Relaxed structures: CuFe2Co2Ni7

Shear strain was applied to CuFe2Co2Ni7 between [110] and [001]. The strain is the decrease of the right angle between them, in hundredths of a radian. Only the atoms relaxed in the strained cells.

CuFe2Co2Ni7 (P-4m2), +1.12% shear strain between [110] and [001], spin-polarized, relaxed in PBEsol (VASP):
{"group": "C2", "cell": {"a": 4.941, "b": 4.941, "c": 10.393, "beta": 90.64}, "sites": [["Co", "4c", 0.2494, 0.7499, 0.6695], ["Cu", "2b", 0, 0.0002, 0.5], ["Fe", "4c", 0, 0, 0.8302], ["Ni", "2b", 0, 0.5003, 0.5], ["Ni", "4c", 0, 0.5, 0.8342], ["Ni", "4c", 0.2494, 0.25, 0.6702], ["Ni", "4c", 0.25, 0.2499, 0.9993]]}

CuFe2Co2Ni7 (P-4m2), +2.25% shear strain between [110] and [001], spin-polarized, relaxed in PBEsol (VASP):
{"group": "C2", "cell": {"a": 4.941, "b": 4.941, "c": 10.394, "beta": 91.29}, "sites": [["Co", "4c", 0.2487, 0.7498, 0.6695], ["Cu", "2b", 0, 0.0004, 0.5], ["Fe", "4c", 0, 0.9999, 0.1698], ["Ni", "2b", 0, 0.5007, 0.5], ["Ni", "4c", 0, 0.4999, 0.1658], ["Ni", "4c", 0.2486, 0.25, 0.6702], ["Ni", "4c", 0.25, 0.2498, 0.9993]]}

CuFe2Co2Ni7 (P-4m2), +3.38% shear strain between [110] and [001], spin-polarized, relaxed in PBEsol (VASP):
{"group": "C2", "cell": {"a": 4.941, "b": 4.941, "c": 10.395, "beta": 91.94}, "sites": [["Co", "4c", 0.248, 0.7497, 0.6695], ["Cu", "2b", 0, 0.0006, 0.5], ["Fe", "4c", 0.0001, 0.9998, 0.1698], ["Ni", "2b", 0, 0.501, 0.5], ["Ni", "4c", 0, 0.4999, 0.1658], ["Ni", "4c", 0.2479, 0.25, 0.6702], ["Ni", "4c", 0.25, 0.2498, 0.9993]]}
